Crystal record: MgMnCo2 (R-3m)

This crystal was built from MgMnRh2 (Fm-3m) by replacing Rh by Co.

The DFT code relaxed the cell in PBEsol, with the DFT code's soft PAW datasets, plane waves to 420 eV, Gaussian smearing of 0.1 eV. A copy was also relaxed with the hybrid HSE06 and the machine-learned potential PET-OMat-S.

Computing times, on virtual CPUs of a shared AMD EPYC server
Method | k-points | One run
PBEsol | 11×11×11 | 2.6 min on 1 CPU
r2SCAN | 11×11×11 | 2.1 min on 2 CPUs
HSE06 | 9×9×9 | 1.8 min on 16 CPUs
HSEsol | 9×9×9 | 1.9 min on 16 CPUs
PET-OMat-S | n/a | under 1 s on 1 CPU
PBEsol+DMFT (w2dynamics) | 18×18×18 | not given
One run is the wall time to compute the 8-atom cell from scratch, at fixed geometry with those k-points, plus any analysis of its bands, orbitals and charges, which differs between methods. DMFT's k-points and times are for primitive cells, which can have fewer atoms, and one run covers its bands and all the iterations of its loop.

The relaxed crystal lies within 0.1 Å of the higher symmetry Fm-3m. In a test of crystals so near a higher symmetry, about one in twenty had stopped over 1 meV per atom short of its minimum. The formation energy's elemental references include antiferromagnetic fcc Mn. HSE06 tends to make a metal's bands too wide and its moments too large, so a GGA is often nearer to measurement. Bulk MgMnCo2 was computed with one antiparallel order, which can lower its symmetry. At its relaxed geometry under PBEsol, the parallel order ends within 15 meV per magnetic atom, so the true order is left open.

The crystal is trigonal (R-3m). Its 8-atom cell in JSON:
{"lattice_angstrom": [[-2.8702, 2.8702, 0.0], [0.0, -2.8702, -2.8702], [-5.7438, -2.8736, 2.8736]], "species": ["Mg", "Mg", "Mn", "Mn", "Co", "Co", "Co", "Co"], "fractional": [[0.0, 0.0, 0.0], [0.0, 0.5, 0.5], [0.5, 0.75, 0.75], [0.5, 0.25, 0.25], [0.748, 0.374, 0.8781], [0.252, 0.126, 0.6219], [0.748, 0.874, 0.3781], [0.252, 0.626, 0.1219]]}

Property | Method and value
Formation energy (eV/atom) | PET-OMat-S gives 0.101
Spin moment per atom (μB) | HSE06 gives 0.87
Volume per atom (Å³) | PET-OMat-S gives 12.12
Bulk modulus (GPa) | PET-OMat-S gives 126

Dynamical mean-field theory (PBEsol+DMFT in w2dynamics; U = 7.3 eV and J = 0.88 eV on Co d; U = 6 eV and J = 0.76 eV on Mn d) describes the paramagnet at 600 K. Such results depend on U and J. The paramagnet is a bad metal, in which d electrons of Mn scatter too strongly to form quasiparticles, so it has no mass enhancement. It has unscreened d moments of up to 3.1 μB.

At 0 K, PBEsol finds no imaginary vibration at the zone centre, though r2SCAN in a DFT program finds it unstable against strain. In PBEsol it is unstable against its elements.